Relaxed structures: HfCoSi

In HfCoSi, every Co atom was replaced by Ti, V or Mo. Each began in the structure of HfCoSi, and the atoms and the lattice relaxed within its symmetry.

HfCoSi (F-43m), spin-polarized, relaxed in PBE (VASP):
{"group": "F-43m", "cell": {"a": 5.783}, "sites": [["Co", "4a", 0, 0, 0], ["Hf", "4d", 0.25, 0.25, 0.75], ["Si", "4c", 0.25, 0.25, 0.25]]}

HfMoSi (F-43m), held on the lattice of HfCoSi, relaxed in PBE (VASP):
{"group": "F-43m", "cell": {"a": 5.783}, "sites": [["Hf", "4d", 0.25, 0.25, 0.75], ["Mo", "4a", 0, 0, 0], ["Si", "4c", 0.25, 0.25, 0.25]]}
